Crystal record: Na5H4F (C2/m)

The starting structure is a calculated one from the Alexandria database (agm006087687).

How was it computed?
HSE06: hybrid DFT (our DFT code), gave the structure
r2SCAN: meta-GGA DFT (our DFT code), relaxed for itself
PET-MAD-S 1.6: machine-learned potential, relaxed for itself
MS-B86bl: meta-GGA DFT (VASP), at the HSE06 geometry

Computing times, on virtual CPUs of a shared Intel Xeon server
Method | k-points | One run
HSE06 (our DFT code) | 8×8×8 | 70 s on 8 CPUs
r2SCAN (our DFT code) | 8×8×8 | 2.2 min on 1 CPU
MS-B86bl (VASP) | 8×8×8 | not given
r2SCAN+D3(BJ)-ATM (our DFT code) | 8×8×8 | 78 s on 1 CPU
HISS (our DFT code) | 5×5×5 | 1.8 min on 2 CPUs
PET-MAD-S 1.6 | n/a | under 1 s on 1 CPU
One run is the wall time to compute the 10-atom cell from scratch, at fixed geometry with those k-points, plus any analysis of its bands, orbitals and charges, which differs between methods. Semilocal runs correct the energies, forces and stresses of HISS (our DFT code) for a coarse k-mesh, and a single run's time leaves them out.

MS-B86bl is a meta-GGA “made simple”, meant for molecules on metals. MS-B86bl typically makes a semiconductor's gap 0.8 eV too narrow.

What does the calculation predict?
Band gap (eV): HSE06 gives 5.01, r2SCAN gives 4.50, MS-B86bl gives 4.60
Formation energy (eV/atom): HSE06 gives −0.741, r2SCAN gives −0.815, PET-MAD-S 1.6 gives −0.809
Volume per atom (Å³): HSE06 gives 13.53, r2SCAN gives 13.36, PET-MAD-S 1.6 gives 13.22
Bulk modulus (GPa): PET-MAD-S 1.6 gives 25
Harmonic-mean electron mass (m_e): r2SCAN gives 0.558, MS-B86bl gives 0.574
Harmonic-mean hole mass (m_e): r2SCAN gives 1.75, MS-B86bl gives 1.84
Shear modulus (GPa): PET-MAD-S 1.6 gives 23
Debye temperature from elasticity (K): PET-MAD-S 1.6 gives 508
Highest TO phonon at Γ (cm⁻¹): PET-MAD-S 1.6 gives 888

In HSE06 the gap is indirect.

What is known of its stability?
At 0 K, PBEsol in our DFT code finds no imaginary vibration at the zone centre.

Where are the atoms?
The crystal is monoclinic, C2/m (No. 12), with a = 11.182 Å, b = 3.370 Å, c = 8.257 Å, β = 119.6°. Its sites are H 4i (0.2005, 0, 0.301), 4i (0.4002, 0, 0.102); F 2c (0, 0, 1/2); Na 2a (0, 0, 0), 4i (0.1983, 0, 0.797), 4i (0.4023, 0, 0.597).